Relaxed structures: YPd3Au4

Films of YPd3Au4 were cut with (010) or (100) faces. Each has the bulk's composition, and bare surfaces. Indices refer to the conventional cell of the ordered crystal (Immm). On the tetragonal axes of the simpler crystal in which Y and Pd aren't told apart, (010) is of the type {100} and (100) is of the type {100}. The in-plane lattice was held at the bulk's, and all atoms relaxed.

YPd3Au4 (Immm), relaxed in r2SCAN+SOC:
{"group": "Immm", "cell": {"a": 3.982, "b": 4.141, "c": 16.793}, "sites": [["Au", "4i", 0, 0, 0.2536], ["Au", "4j", 0, 0.5, 0.126], ["Pd", "2c", 0, 0, 0.5], ["Pd", "4j", 0, 0.5, 0.3735], ["Y", "2a", 0, 0, 0]]}

The (010) surface of YPd3Au4 (Immm), 10.3 Å film, relaxed in r2SCAN:
40
Lattice="16.839 0 0 0 3.9844 0 0 0 21.2159" pbc="T T F"
Y 8.42 1.992 6.361
Au 2.146 0 6.519
Au 14.693 0 6.519
Pd 0 1.992 6.502
Au 4.216 1.992 6.482
Au 12.623 1.992 6.482
Pd 6.293 0 6.601
Pd 10.546 0 6.601
Y 0 0 8.484
Pd 8.42 0 8.459
Pd 2.153 1.992 8.547
Au 6.351 1.992 8.547
Au 10.488 1.992 8.547
Pd 14.686 1.992 8.547
Au 4.264 0 8.56
Au 12.575 0 8.56
Au 2.091 0 10.608
Pd 6.296 0 10.608
Pd 10.543 0 10.608
Au 14.748 0 10.608
Pd 0 1.992 10.608
Au 4.155 1.992 10.608
Y 8.42 1.992 10.608
Au 12.684 1.992 10.608
Y 0 0 12.732
Au 4.264 0 12.656
Au 12.575 0 12.656
Pd 2.153 1.992 12.669
Au 6.351 1.992 12.669
Au 10.488 1.992 12.669
Pd 14.686 1.992 12.669
Pd 8.42 0 12.757
Pd 6.293 0 14.615
Pd 10.546 0 14.615
Au 2.146 0 14.697
Au 14.693 0 14.697
Pd 0 1.992 14.714
Au 4.216 1.992 14.734
Au 12.623 1.992 14.734
Y 8.42 1.992 14.855

The (010) surface of YPd3Au4 (Immm), 10.3 Å film, relaxed in PBEsol:
40
Lattice="16.6211 0 0 0 3.9564 0 0 0 21.2159" pbc="T T F"
Y 8.311 1.978 6.391
Au 4.159 1.978 6.529
Au 12.462 1.978 6.529
Au 2.125 0 6.559
Pd 6.204 0 6.64
Pd 10.417 0 6.64
Au 14.496 0 6.559
Pd 0 1.978 6.55
Y 0 0 8.509
Pd 8.311 0 8.479
Au 4.2 0 8.578
Au 12.421 0 8.578
Pd 2.127 1.978 8.568
Au 6.26 1.978 8.567
Au 10.361 1.978 8.567
Pd 14.494 1.978 8.568
Au 2.073 0 10.608
Pd 6.209 0 10.608
Pd 10.412 0 10.608
Au 14.548 0 10.608
Pd 0 1.978 10.608
Au 4.109 1.978 10.608
Y 8.311 1.978 10.608
Au 12.512 1.978 10.608
Au 4.2 0 12.638
Au 12.421 0 12.638
Pd 2.127 1.978 12.648
Au 6.26 1.978 12.649
Au 10.361 1.978 12.649
Pd 14.494 1.978 12.648
Y 0 0 12.707
Pd 8.311 0 12.737
Pd 6.204 0 14.576
Pd 10.417 0 14.576
Au 2.125 0 14.657
Au 14.496 0 14.657
Pd 0 1.978 14.665
Au 4.159 1.978 14.687
Au 12.462 1.978 14.687
Y 8.311 1.978 14.825

The (100) surface of YPd3Au4 (Immm), 9.9 Å film, relaxed in r2SCAN+SOC:
40
Lattice="16.7925 0 0 0 4.1406 0 0 0 20.9128" pbc="T T F"
Y 8.396 2.07 6.409
Au 4.208 2.07 6.502
Au 12.584 2.07 6.502
Pd 2.22 0 6.594
Au 6.213 0 6.556
Au 10.58 0 6.556
Pd 14.572 0 6.594
Pd 0 2.07 6.558
Y 0 0 8.4
Pd 8.396 0 8.387
Au 4.22 0 8.504
Au 12.573 0 8.504
Au 2.13 2.07 8.478
Pd 6.337 2.07 8.458
Pd 10.455 2.07 8.458
Au 14.663 2.07 8.478
Pd 2.083 0 10.456
Au 6.272 0 10.456
Au 10.521 0 10.456
Pd 14.709 0 10.456
Pd 0 2.07 10.456
Au 4.153 2.07 10.456
Y 8.396 2.07 10.456
Au 12.639 2.07 10.456
Au 4.22 0 12.409
Au 12.573 0 12.409
Au 2.13 2.07 12.435
Au 14.663 2.07 12.435
Y 0 0 12.512
Pd 8.396 0 12.525
Pd 6.337 2.07 12.455
Pd 10.455 2.07 12.455
Pd 2.22 0 14.318
Pd 14.572 0 14.318
Au 6.213 0 14.357
Au 10.58 0 14.357
Pd 0 2.07 14.354
Au 4.208 2.07 14.411
Au 12.584 2.07 14.411
Y 8.396 2.07 14.503
